Relaxed structures: InGaP2

Biaxial strain was applied to InGaP2 in the (10-10) plane. Positive strain is tensile. Indices refer to the conventional cell of the ordered crystal (R3m). On the cubic axes of the simpler crystal in which Ga and In aren't told apart, (10-10) is of the type {211}. The atoms and the rest of the lattice relaxed, so that the only stress is the imposed one.

InGaP2 (R3m), -1.2% biaxial strain in the (10-10) plane, relaxed in PBE (VASP):
{"group": "Cm", "cell": {"a": 7.076, "b": 4.004, "c": 6.988, "beta": 110.09}, "sites": [["Ga", "2a", 0.0003, 0, 0.0003], ["In", "2a", 0.0009, 0.5, 0.499], ["P", "2a", 0.3693, 0, 0.1098], ["P", "2a", 0.3795, 0.5, 0.6408]]}

InGaP2 (R3m), -2.4% biaxial strain in the (10-10) plane, relaxed in PBE (VASP):
{"group": "Cm", "cell": {"a": 7.136, "b": 3.956, "c": 6.934, "beta": 110.79}, "sites": [["Ga", "2a", 0.4994, 0.5, 0.9986], ["In", "2a", 0.4973, 0, 0.5002], ["P", "2a", 0.1213, 0, 0.3599], ["P", "2a", 0.1321, 0.5, 0.8912]]}

InGaP2 (R3m), -3.6% biaxial strain in the (10-10) plane, relaxed in PBE (VASP):
{"group": "Cm", "cell": {"a": 7.2, "b": 3.907, "c": 6.884, "beta": 111.55}, "sites": [["Ga", "2a", 0.499, 0.5, 0.9974], ["In", "2a", 0.4954, 0, 0.4994], ["P", "2a", 0.122, 0, 0.3608], ["P", "2a", 0.1336, 0.5, 0.8924]]}

InGaP2 (R3m), -3.6% biaxial strain in the (10-10) plane, other dimensions held, relaxed in PBE (VASP):
{"group": "Cm", "cell": {"a": 7.02, "b": 3.907, "c": 6.818, "beta": 110.07}, "sites": [["Ga", "2a", 0.4994, 0.5, 0.9978], ["In", "2a", 0.4962, 0, 0.5012], ["P", "2a", 0.1207, 0, 0.3592], ["P", "2a", 0.1337, 0.5, 0.8918]]}
